PtBi2Se (R-3m)

The starting structure is a calculated one from the Alexandria database (agm001930782).

The geometry is from r2SCAN (our DFT code, 500 eV cutoff) under symmetry constraints. Single-point runs followed with the hybrid HSE06 (our DFT code) and r2SCAN+SOC (our DFT code). Values from PBEsol (our DFT code) follow a separate relaxation.

Computing times, on virtual CPUs of a shared Intel Xeon server
Method | k-points | One run
r2SCAN (our DFT code) | 10×10×10 | 99 s on 1 CPU
r2SCAN (VASP) | 10×10×10 | not given
PBEsol (our DFT code) | 10×10×10 | 44 s on 1 CPU
r2SCAN+SOC (our DFT code) | 10×10×10 | 93 s on 2 CPUs
TM (VASP) | 10×10×10 | not given
HSE06 (our DFT code) | 10×10×10 | 83 s on 12 CPUs
HISS (our DFT code) | 10×10×10 | 79 s on 12 CPUs
One run is the wall time to compute the 4-atom cell from scratch, at fixed geometry with those k-points, plus any analysis of its bands, orbitals and charges, which differs between methods.

The Fermi velocity is from interpolated bands, which at times puts it 10 to 20% too low. HSE06 tends to make a metal's bands too wide and its moments too large, so a GGA is often nearer to measurement. The density of states is a broadened average over interpolated bands, and can be 20% or more from the value at the Fermi level itself.

Trigonal, R-3m (No. 166, hexagonal axes), with a = 4.011 Å, c = 21.836 Å
Se 3b (0, 0, 1/2)
Pt 3a (0, 0, 0)
Bi 6c (0, 0, 0.2598)

At 0 K, PBEsol finds no imaginary vibration at the zone centre.

Formation energy (eV/atom): r2SCAN gives −0.240, PBEsol gives −0.234
Volume per atom (Å³): r2SCAN gives 25.36, PBEsol gives 24.71
Bulk modulus (GPa): PBEsol gives 82
Density of states at E_F (states/eV per atom): r2SCAN gives 0.48, HSE06 gives 0.44, PBEsol gives 0.49, r2SCAN+SOC gives 0.48
Shear modulus (GPa): PBEsol gives 22
Debye temperature from elasticity (K): PBEsol gives 159
Highest phonon at Γ (cm⁻¹): PBEsol gives 135
Mean Fermi velocity (10⁵ m/s): r2SCAN gives 9.4, HSE06 gives 10.2, PBEsol gives 9.2, r2SCAN+SOC gives 8.1

It has no band gap in r2SCAN. It has none in HSE06 or HISS either. The machine-learned potential SevenNet-0 disagrees on the Debye temperature from elasticity, giving 93 K.